ScHf2TaC4 (P2/m)

The starting structure is a calculated one from the Alexandria database (agm004780669).

Method
The geometry is from r2SCAN (VASP, 520 eV cutoff) under symmetry constraints. Values from PBEsol (VASP), the machine-learned potential PET-OMAD-S and BEEF-vdW (VASP) follow a separate relaxation.

Computing times, on virtual CPUs of a shared Intel Xeon server
Method | k-points | One run
r2SCAN (VASP) | 7×12×7 | not given
r2SCAN (GPAW) | 7×12×7 | 6.2 min on 8 CPUs
PBEsol (VASP) | 7×12×7 | not given
BEEF-vdW (VASP) | 7×12×7 | not given
HSE06 (VASP) | 6×10×6 | not given
PET-OMAD-S | n/a | under 1 s on 1 CPU
One run is the wall time to compute the 8-atom cell from scratch, at fixed geometry with those k-points, plus any analysis of its bands, orbitals and charges, which differs between methods. HSE06 (VASP) takes its exact exchange from every second k-point along each axis.

The formation energy's elemental references include diamond-cubic C. BEEF-vdW is a GGA with nonlocal correlation for dispersion forces, fitted with surface chemistry in mind. The density of states is a broadened average over interpolated bands, and can be 20% or more from the value at the Fermi level itself.

Structure
data_ScHf2TaC4
_symmetry_space_group_name_H-M 'P2/m'
_symmetry_Int_Tables_number 10
_cell_length_a 5.6
_cell_length_b 3.244
_cell_length_c 5.624
_cell_angle_alpha 90
_cell_angle_beta 109.23
_cell_angle_gamma 90
loop_
_atom_site_label
_atom_site_fract_x
_atom_site_fract_y
_atom_site_fract_z
C1 0.2444 0 0.7422
C2 0.2495 0.5 0.2586
Sc1 0 0 0
Hf1 0.5 0.5 0
Hf2 0.5 0 0.5
Ta1 0 0.5 0.5

Properties
Property | r2SCAN | PBEsol | PET-OMAD-S | BEEF-vdW
Formation energy (eV/atom) | −1.009 | −0.877 | −0.870 | −0.861
Volume per atom (Å³) | 12.06 | 11.80 | 11.82 | 12.12
Bulk modulus (GPa) | n/a | n/a | 234 | n/a
Density of states at E_F (states/eV per atom) | 0.13 | 0.16 | n/a | 0.15

It has no band gap in r2SCAN. It has none in HSE06 either.

Stability
At 0 K, PET-OMAD-S finds no imaginary vibration in a supercell of 16 atoms.